Relaxed structures: ZnS

In ZnS, every Zn atom was replaced by Mg or Cd. Each began in the structure of ZnS, and the atoms and the lattice relaxed within its symmetry.

MgS (P63mc), relaxed in r2SCAN+D3(BJ)-ATM:
{"group": "P6_3mc", "cell": {"a": 4.013, "c": 6.425}, "sites": [["Mg", "2b", "1/3", "2/3", 0.997], ["S", "2b", "1/3", "2/3", 0.378]]}
